Relaxed structures: MnSi

In MnSi, every Si atom was replaced by Ga, Sn or Pb. Each began in the structure of MnSi, and the atoms and the lattice relaxed within its symmetry.

MnSi (P213), spin-polarized, relaxed in HISS (doubtful):
{"group": "P2_13", "cell": {"a": 4.774}, "sites": [["Mn", "4a", 0.1083, 0.1083, 0.1083], ["Si", "4a", 0.0946, 0.5946, 0.9054]]}

MnGa (P213), held on the lattice of MnSi, spin-polarized, relaxed in r2SCAN:
{"group": "P2_13", "cell": {"a": 4.556}, "sites": [["Ga", "4a", 0.0944, 0.5944, 0.9056], ["Mn", "4a", 0.0997, 0.0997, 0.0997]]}

MnGa (P213), held on the lattice of MnSi, spin-polarized, relaxed in PBEsol:
{"group": "P2_13", "cell": {"a": 4.471}, "sites": [["Ga", "4a", 0.0962, 0.5962, 0.9038], ["Mn", "4a", 0.1054, 0.1054, 0.1054]]}

MnGa (P213), held on the lattice of MnSi, spin-polarized, relaxed in HISS (doubtful):
{"group": "P2_13", "cell": {"a": 4.777}, "sites": [["Ga", "4a", 0.0954, 0.5954, 0.9046], ["Mn", "4a", 0.0991, 0.0991, 0.0991]]}
